Relaxed structures: YNiB4

One point defect at a time was put into YNiB4: Ni vacancy; Y vacancy (site 2 of 2). The perfect cell has 24 atoms. Its lattice was held, and the atoms relaxed.

YNiB4 (I4/mmm), relaxed in r2SCAN:
{"group": "I4/mmm", "cell": {"a": 7.511, "c": 8.508}, "sites": [["B", "16l", 0.1119, 0.2763, 0.5], ["B", "16m", 0.233, 0.233, 0.1524], ["Ni", "8i", 0, 0.2274, 0], ["Y", "4d", 0, 0.5, 0.25], ["Y", "4e", 0, 0, 0.2961]]}

YNiB4 (I4/mmm), relaxed in PBEsol:
{"group": "I4/mmm", "cell": {"a": 7.465, "c": 8.471}, "sites": [["B", "16l", 0.1119, 0.2764, 0.5], ["B", "16m", 0.2322, 0.2322, 0.1526], ["Ni", "8i", 0, 0.2277, 0], ["Y", "4d", 0, 0.5, 0.25], ["Y", "4e", 0, 0, 0.298]]}

YNiB4 (I4/mmm), relaxed in r2SCAN+rVV10:
{"group": "I4/mmm", "cell": {"a": 7.497, "c": 8.497}, "sites": [["B", "16l", 0.1119, 0.2765, 0.5], ["B", "16m", 0.2328, 0.2328, 0.1525], ["Ni", "8i", 0, 0.2271, 0], ["Y", "4d", 0, 0.5, 0.25], ["Y", "4e", 0, 0, 0.2963]]}

A neutral Ni vacancy in YNiB4 (I4/mmm), 24-atom cell, relaxed in r2SCAN:
{"group": "Imm2", "cell": {"a": 7.511, "b": 8.508, "c": 7.511}, "sites": [["B", "4c", 0.112, 0.5, 0.7163], ["B", "4c", 0.1128, 0.5, 0.2773], ["B", "4c", 0.2245, 0, 0.609], ["B", "4c", 0.2298, 0, 0.3847], ["B", "8e", 0.2316, 0.152, 0.7683], ["B", "8e", 0.2425, 0.1549, 0.2374], ["Ni", "2a", 0, 0, 0.7688], ["Ni", "4c", 0.2212, 0, 0.0032], ["Y", "4d", 0, 0.2482, 0.4981], ["Y", "4d", 0, 0.2973, 0.0018]]}

A neutral Ni vacancy in YNiB4 (I4/mmm), 24-atom cell, relaxed in PBEsol:
{"group": "Imm2", "cell": {"a": 7.465, "b": 8.471, "c": 7.465}, "sites": [["B", "4c", 0.1124, 0.5, 0.7167], ["B", "4c", 0.1129, 0.5, 0.2782], ["B", "4c", 0.2243, 0, 0.6091], ["B", "4c", 0.2286, 0, 0.3845], ["B", "8e", 0.2306, 0.1521, 0.769], ["B", "8e", 0.2411, 0.1552, 0.2361], ["Ni", "2a", 0, 0, 0.7683], ["Ni", "4c", 0.2198, 0, 0.0039], ["Y", "4d", 0, 0.2491, 0.4985], ["Y", "4d", 0, 0.2997, 0.001]]}

A neutral Ni vacancy in YNiB4 (I4/mmm), 24-atom cell, relaxed in r2SCAN+rVV10:
{"group": "Imm2", "cell": {"a": 7.497, "b": 8.497, "c": 7.497}, "sites": [["B", "4c", 0.1121, 0.5, 0.7162], ["B", "4c", 0.1129, 0.5, 0.2776], ["B", "4c", 0.2243, 0, 0.609], ["B", "4c", 0.2291, 0, 0.3845], ["B", "8e", 0.2314, 0.1521, 0.7685], ["B", "8e", 0.2419, 0.1549, 0.237], ["Ni", "2a", 0, 0, 0.769], ["Ni", "4c", 0.2204, 0, 0.0034], ["Y", "4d", 0, 0.2483, 0.4981], ["Y", "4d", 0, 0.2975, 0.0017]]}

A neutral Y vacancy (site 2 of 2) in YNiB4 (I4/mmm), 24-atom cell, relaxed in r2SCAN:
{"group": "I4mm", "cell": {"a": 7.511, "c": 8.508}, "sites": [["B", "8c", 0.2331, 0.2331, 0.1533], ["B", "8c", 0.2352, 0.2352, 0.8483], ["B", "16e", 0.1132, 0.2771, 0.5004], ["Ni", "8d", 0, 0.2239, 0.0001], ["Y", "2a", 0, 0, 0.6875], ["Y", "4b", 0, 0.5, 0.2524]]}

A neutral Y vacancy (site 2 of 2) in YNiB4 (I4/mmm), 24-atom cell, relaxed in PBEsol:
{"group": "I4mm", "cell": {"a": 7.465, "c": 8.471}, "sites": [["B", "8c", 0.2324, 0.2324, 0.1536], ["B", "8c", 0.2336, 0.2336, 0.8482], ["B", "16e", 0.1131, 0.2772, 0.5003], ["Ni", "8d", 0, 0.2245, 0.0002], ["Y", "2a", 0, 0, 0.6865], ["Y", "4b", 0, 0.5, 0.2523]]}

A neutral Y vacancy (site 2 of 2) in YNiB4 (I4/mmm), 24-atom cell, relaxed in r2SCAN+rVV10:
{"group": "I4mm", "cell": {"a": 7.497, "c": 8.497}, "sites": [["B", "8c", 0.2325, 0.2325, 0.1533], ["B", "8c", 0.235, 0.235, 0.8482], ["B", "16e", 0.1131, 0.2772, 0.5005], ["Ni", "8d", 0, 0.2237, 0], ["Y", "2a", 0, 0, 0.6876], ["Y", "4b", 0, 0.5, 0.2524]]}
